Relaxed structures: AuGaGeSe4

Shear strain was applied to AuGaGeSe4 between [001] and [100]. The strain is the decrease of the right angle between them, in hundredths of a radian. Indices refer to the conventional cell of the ordered crystal (I-4). Only the atoms relaxed in the strained cells.

AuGaGeSe4 (I-4), +2.25% shear strain between [001] and [100], relaxed in PBE:
7
Lattice="5.4028 -2.8262 2.8874 5.4678 2.9485 -2.8874 -5.4028 2.8262 2.8874" pbc="T T T"
Ge 5.436 0.075 0
Se 3.944 1.48 1.299
Se 6.891 -1.22 1.441
Se 1.533 4.196 1.479
Se -1.433 1.457 1.599
Au 5.467 2.922 2.841
Ga 2.718 0.027 2.889

AuGaGeSe4 (I-4), +4.5% shear strain between [001] and [100], relaxed in PBE:
7
Lattice="5.3703 -2.7651 2.8874 5.5002 3.0097 -2.8874 -5.3703 2.7651 2.8874" pbc="T T T"
Ge 5.435 0.151 0.001
Se 3.931 1.536 1.305
Se 6.866 -1.147 1.457
Se 1.587 4.212 1.496
Se -1.385 1.452 1.604
Au 5.5 2.954 2.795
Ga 2.719 0.056 2.891

AuGaGeSe4 (I-4), +6.75% shear strain between [001] and [100], relaxed in PBE:
7
Lattice="5.3378 -2.7039 2.8874 5.5327 3.0708 -2.8874 -5.3378 2.7039 2.8874" pbc="T T T"
Ge 5.435 0.225 0.001
Se 3.922 1.591 1.31
Se 6.84 -1.078 1.472
Se 1.638 4.23 1.513
Se -1.337 1.446 1.61
Au 5.532 2.99 2.751
Ga 2.721 0.083 2.892
